Relaxed structures: Mo4SSe3Te4

One point defect at a time was put into Mo4SSe3Te4: Mo vacancy (next to 2 S, 2 Se and 2 Te); Se-on-Te antisite (site 1 of 4); Te vacancy (site 4 of 4). The perfect cell has 24 atoms. Its lattice was held, and the atoms relaxed.

Mo4SSe3Te4 (P1), relaxed in r2SCAN+rVV10:
24
Lattice="-1.1785 -3.4017 5.7607 1.1785 -3.4017 -5.7607 13.9693 1.7009 0.0669" pbc="T T T"
Mo 11.265 -1.701 -4.469
Se 2.707 -3.402 -3.437
Se 9.297 -1.701 -2.893
Se 5.911 -3.402 -2.797
Te 12.717 -1.701 -2.196
Mo 10.689 -3.402 -1.636
Mo 10.689 0 -1.636
Mo 3.907 -3.401 -1.2
Te 1.868 -5.102 -0.613
Te 1.868 -1.7 -0.613
Te 8.479 -3.402 -0.065
Te 8.479 0 -0.065
S 5.114 -5.102 0.061
S 5.114 -1.701 0.061
Te 12.086 -3.402 0.676
Te 12.086 0 0.676
Mo 10.086 -1.701 1.291
Mo 3.31 -5.102 1.69
Mo 3.31 -1.701 1.69
Se 1.528 -3.402 2.324
Se 8.119 -1.701 2.867
Se 4.733 -3.402 2.964
Te 11.539 -1.701 3.564
Mo 2.729 -3.401 4.561

Mo4SSe3Te4 (started in P1), relaxed in rVV10 (doubtful: it relaxed to a cell whose proportions differ from the given one's by over 8%):
{"group": "Cm", "cell": {"a": 27.996, "b": 3.456, "c": 5.97, "beta": 101.28}, "sites": [["Mo", "2a", 0.131, 0.5, 0.2896], ["Mo", "2a", 0.1312, 0, 0.7885], ["Mo", "2a", 0.37, 0.5, 0.2159], ["Mo", "2a", 0.3702, 0, 0.7081], ["S", "2a", 0.184, 0.5, 0.0056], ["Se", "2a", 0.071, 0, 0.4012], ["Se", "2a", 0.1921, 0, 0.5096], ["Se", "2a", 0.3103, 0.5, 0.491], ["Te", "2a", 0.0615, 0.5, 0.8914], ["Te", "2a", 0.3016, 0, 0.9822], ["Te", "2a", 0.438, 0, 0.1081], ["Te", "2a", 0.4395, 0.5, 0.6089]]}

A neutral Mo vacancy (next to 2 S, 2 Se and 2 Te) in Mo4SSe3Te4 (P1), 24-atom cell, relaxed in r2SCAN+rVV10:
23
Lattice="-1.1785 -3.4017 5.7607 1.1785 -3.4017 -5.7607 13.9693 1.7009 0.0669" pbc="T T T"
Mo 11.221 -1.676 -4.426
Se 2.853 -3.473 -3.255
Se 6.119 -3.391 -2.994
Se 9.255 -1.68 -2.85
Te 12.673 -1.682 -2.147
Mo 10.637 -3.379 -1.592
Mo 10.637 0.019 -1.59
Te 1.941 -1.655 -0.632
Te 1.669 -5.553 -0.458
S 4.881 -4.893 -0.202
Te 8.424 -3.38 -0.021
S 5.117 -1.58 -0.012
Te 8.418 0.039 -0.025
Te 12.032 -3.372 0.719
Te 12.048 0.026 0.715
Mo 10.028 -1.668 1.32
Mo 3.469 -5.256 1.631
Mo 3.39 -1.678 1.662
Se 1.679 -3.454 2.251
Se 4.815 -3.421 2.87
Se 8.076 -1.678 2.91
Te 11.475 -1.682 3.589
Mo 2.86 -3.363 4.542

A neutral Mo vacancy (next to 2 S, 2 Se and 2 Te) in Mo4SSe3Te4 (P1), 24-atom cell, relaxed in rVV10 (doubtful: it relaxed to a cell whose proportions differ from the given one's by over 8%):
23
Lattice="-1.1887 -3.4561 5.8506 1.1887 -3.4561 -5.8506 13.9977 1.7281 0.049" pbc="T T T"
Mo 11.247 -1.701 -4.498
Se 2.841 -3.529 -3.349
Se 6.148 -3.442 -3.045
Se 9.252 -1.706 -2.894
Te 12.728 -1.708 -2.185
Mo 10.658 -3.431 -1.616
Mo 10.658 0.02 -1.614
Te 1.935 -1.724 -0.668
Te 1.649 -5.612 -0.491
S 4.918 -4.977 -0.224
Te 8.406 -3.434 -0.021
S 5.148 -1.606 -0.026
Te 8.401 0.043 -0.025
Te 12.081 -3.423 0.729
Te 12.098 0.027 0.726
Mo 10.04 -1.693 1.335
Mo 3.489 -5.328 1.628
Mo 3.398 -1.712 1.668
Se 1.661 -3.512 2.281
Se 4.851 -3.473 2.9
Se 8.061 -1.703 2.958
Te 11.515 -1.709 3.637
Mo 2.864 -3.419 4.607

A neutral Se-on-Te antisite (site 1 of 4) in Mo4SSe3Te4 (P1), 24-atom cell, relaxed in r2SCAN+rVV10:
24
Lattice="-1.1785 -3.4017 5.7607 1.1785 -3.4017 -5.7607 13.9693 1.7009 0.0669" pbc="T T T"
Mo 11.233 -1.675 -4.501
Se 2.72 -3.402 -3.425
Se 9.265 -1.703 -2.911
Se 5.925 -3.401 -2.778
Te 12.676 -1.705 -2.217
Mo 10.655 0 -1.654
Mo 10.651 -3.402 -1.626
Mo 3.918 -3.401 -1.187
Te 1.881 -5.104 -0.602
Te 1.879 -1.7 -0.601
Te 8.45 0 -0.076
Se 8.667 -3.402 -0.039
S 5.13 -5.099 0.073
S 5.13 -1.704 0.073
Te 12.094 -3.402 0.668
Te 12.04 0 0.662
Mo 10.054 -1.727 1.26
Mo 3.324 -5.104 1.701
Mo 3.324 -1.699 1.702
Se 1.543 -3.402 2.337
Se 8.086 -1.699 2.849
Se 4.744 -3.402 2.976
Te 11.498 -1.697 3.544
Mo 2.743 -3.402 4.575

A neutral Se-on-Te antisite (site 1 of 4) in Mo4SSe3Te4 (P1), 24-atom cell, relaxed in rVV10 (doubtful: it relaxed to a cell whose proportions differ from the given one's by over 8%):
24
Lattice="-1.1887 -3.4561 5.8506 1.1887 -3.4561 -5.8506 13.9977 1.7281 0.049" pbc="T T T"
Mo 11.257 -1.701 -4.58
Se 2.711 -3.458 -3.487
Se 9.259 -1.73 -2.963
Se 5.974 -3.458 -2.833
Te 12.728 -1.732 -2.262
Mo 10.671 -3.456 -1.659
Mo 10.675 0 -1.687
Mo 3.935 -3.455 -1.215
Te 1.862 -5.183 -0.621
Te 1.859 -1.725 -0.621
Te 8.434 0 -0.082
Se 8.653 -3.456 -0.046
S 5.16 -5.18 0.06
S 5.16 -1.731 0.06
Te 12.143 -3.456 0.67
Te 12.088 0 0.664
Mo 10.068 -1.756 1.27
Mo 3.336 -5.187 1.716
Mo 3.336 -1.728 1.716
Se 1.525 -3.457 2.364
Se 8.07 -1.726 2.888
Se 4.782 -3.457 3.009
Te 11.54 -1.724 3.588
Mo 2.749 -3.456 4.638

A neutral Te vacancy (site 4 of 4) in Mo4SSe3Te4 (P1), 24-atom cell, relaxed in r2SCAN+rVV10:
23
Lattice="-1.1785 -3.4017 5.7607 1.1785 -3.4017 -5.7607 13.9693 1.7009 0.0669" pbc="T T T"
Mo 11.247 -1.701 -4.302
Se 2.702 -3.402 -3.483
Se 5.905 -3.403 -2.847
Se 9.23 -1.7 -2.849
Mo 10.7 -3.317 -1.64
Mo 10.7 -0.083 -1.639
Mo 3.907 -3.402 -1.248
Te 1.857 -5.093 -0.666
Te 1.857 -1.711 -0.667
S 5.105 -5.105 0.014
Te 8.529 -3.436 -0.023
S 5.106 -1.699 0.012
Te 8.529 0.034 -0.023
Te 12.089 -3.401 0.729
Te 12.089 0 0.73
Mo 10.098 -1.701 1.341
Mo 3.3 -5.102 1.641
Mo 3.3 -1.702 1.639
Se 1.518 -3.402 2.275
Se 4.721 -3.401 2.919
Se 8.153 -1.701 2.964
Te 11.539 -1.7 3.608
Mo 2.714 -3.402 4.513

A neutral Te vacancy (site 4 of 4) in Mo4SSe3Te4 (P1), 24-atom cell, relaxed in rVV10 (doubtful: it relaxed to a cell whose proportions differ from the given one's by over 8%):
23
Lattice="-1.1887 -3.4561 5.8506 1.1887 -3.4561 -5.8506 13.9977 1.7281 0.049" pbc="T T T"
Mo 11.274 -1.728 -4.382
Se 2.691 -3.457 -3.535
Se 5.952 -3.458 -2.894
Se 9.219 -1.727 -2.912
Mo 10.725 -3.363 -1.688
Mo 10.726 -0.092 -1.687
Mo 3.923 -3.457 -1.265
Te 1.835 -5.173 -0.677
Te 1.835 -1.74 -0.678
S 5.134 -5.187 0.01
Te 8.519 -3.488 -0.038
S 5.135 -1.725 0.009
Te 8.519 0.033 -0.038
Te 12.14 -3.457 0.721
Te 12.14 0.001 0.722
Mo 10.117 -1.728 1.344
Mo 3.31 -5.183 1.664
Mo 3.31 -1.729 1.663
Se 1.497 -3.456 2.312
Se 4.757 -3.455 2.963
Se 8.143 -1.728 2.992
Te 11.584 -1.728 3.645
Mo 2.718 -3.456 4.585
